Relaxed structures: Cu2MoO5

One point defect at a time was put into Cu2MoO5: O vacancy (4-fold site); O vacancy (1-fold site). The perfect cell has 32 atoms. Its lattice was held, and the atoms relaxed.

A neutral O vacancy (4-fold site) in Cu2MoO5 (C2/m), 32-atom cell, spin-polarized, relaxed in r2SCAN:
31
Lattice="0 -6.4664 0 -0.7932 3.2332 -6.8862 9.517 0 -0.2517" pbc="T T T"
Cu 6.343 -1.623 -7.073
Cu 6.343 1.623 -7.073
O 5.323 0 -6.817
O 5.018 -3.233 -5.92
O 0.318 0 -5.86
Cu 3.739 0 -5.666
Cu 8.193 -3.233 -5.516
O 7.441 -1.445 -5.373
O 7.441 1.445 -5.373
O 2.601 -1.789 -5.319
O 2.601 1.789 -5.319
Mo 8.471 0 -5.035
Mo 3.588 -3.233 -4.913
O 4.577 0 -3.958
O -0.08 -3.233 -3.802
O 8.985 0 -3.375
O 4.04 -3.233 -3.21
Mo 5.051 0 -2.265
Mo 0.322 -3.233 -2.07
O 6.07 -5.043 -1.907
O 6.07 -1.423 -1.907
O 1.238 -4.727 -1.598
Cu 5.064 -3.233 -1.572
O 1.238 -1.74 -1.598
O 8.385 -3.233 -1.382
Cu 0.244 0 -1.29
O 3.631 0 -1.2
O 3.544 -3.233 -0.41
O 8.234 0 -0.386
Cu 2.499 -4.862 -0.168
Cu 2.499 -1.605 -0.168

A neutral O vacancy (4-fold site) in Cu2MoO5 (C2/m), 32-atom cell, spin-polarized, relaxed in PBEsol (doubtful):
31
Lattice="0 -6.5085 0 -0.726 3.2543 -6.8677 9.4787 0 -0.3395" pbc="T T T"
Cu 6.391 -1.625 -7.12
Cu 6.391 1.625 -7.12
O 5.371 0 -6.831
O 5.046 -3.254 -5.969
O 0.385 0 -5.938
Cu 3.815 0 -5.674
Cu 8.226 -3.254 -5.556
O 7.485 -1.457 -5.487
O 7.485 1.457 -5.487
O 2.641 -1.795 -5.348
O 2.641 1.795 -5.348
Mo 8.517 0 -5.174
Mo 3.619 -3.254 -4.96
O 4.598 0 -3.959
O -0.07 -3.254 -3.741
O 9.068 0 -3.525
O 4.066 -3.254 -3.255
Mo 5.033 0 -2.257
Mo 0.318 -3.254 -2.012
O 6.043 -5.07 -1.897
O 6.043 -1.438 -1.897
O 1.206 -4.78 -1.568
Cu 5.037 -3.254 -1.628
O 1.206 -1.729 -1.568
O 8.318 -3.254 -1.447
Cu 0.187 0 -1.321
O 3.581 0 -1.225
O 8.194 0 -0.466
O 3.552 -3.254 -0.436
Cu 2.52 -4.891 -0.21
Cu 2.52 -1.618 -0.21

A neutral O vacancy (1-fold site) in Cu2MoO5 (C2/m), 32-atom cell, spin-polarized, relaxed in r2SCAN:
{"group": "C2/m", "cell": {"a": 13.863, "b": 6.466, "c": 9.52, "beta": 95.06}, "sites": [["Cu", "4i", 0.0996, 0, 0.5432], ["Cu", "4i", 0.1089, 0.5, 0.0347], ["Cu", "8j", 0.0051, 0.2643, 0.2606], ["Mo", "4i", 0.1339, 0, 0.0737], ["Mo", "4i", 0.1567, 0.5, 0.5677], ["O", "2a", 0, 0, 0], ["O", "4i", 0.0169, 0, 0.3617], ["O", "4i", 0.0175, 0.5, 0.8634], ["O", "4i", 0.0832, 0.5, 0.4084], ["O", "4i", 0.22, 0, 0.4631], ["O", "4i", 0.2383, 0, 0.9843], ["O", "8j", 0.127, 0.275, 0.6656], ["O", "8j", 0.1357, 0.2278, 0.1758]]}

A neutral O vacancy (1-fold site) in Cu2MoO5 (C2/m), 32-atom cell, spin-polarized, relaxed in PBEsol:
{"group": "C2/m", "cell": {"a": 13.812, "b": 6.509, "c": 9.485, "beta": 93.98}, "sites": [["Cu", "4i", 0.1007, 0, 0.5412], ["Cu", "4i", 0.1103, 0.5, 0.0313], ["Cu", "8j", 0.0069, 0.2642, 0.2612], ["Mo", "4i", 0.1338, 0, 0.0724], ["Mo", "4i", 0.1537, 0.5, 0.5669], ["O", "2a", 0, 0, 0], ["O", "4i", 0.0144, 0.5, 0.8657], ["O", "4i", 0.0176, 0, 0.3622], ["O", "4i", 0.0824, 0.5, 0.4062], ["O", "4i", 0.2222, 0, 0.4635], ["O", "4i", 0.2431, 0, 0.9881], ["O", "8j", 0.1238, 0.2746, 0.6651], ["O", "8j", 0.1345, 0.2261, 0.1754]]}
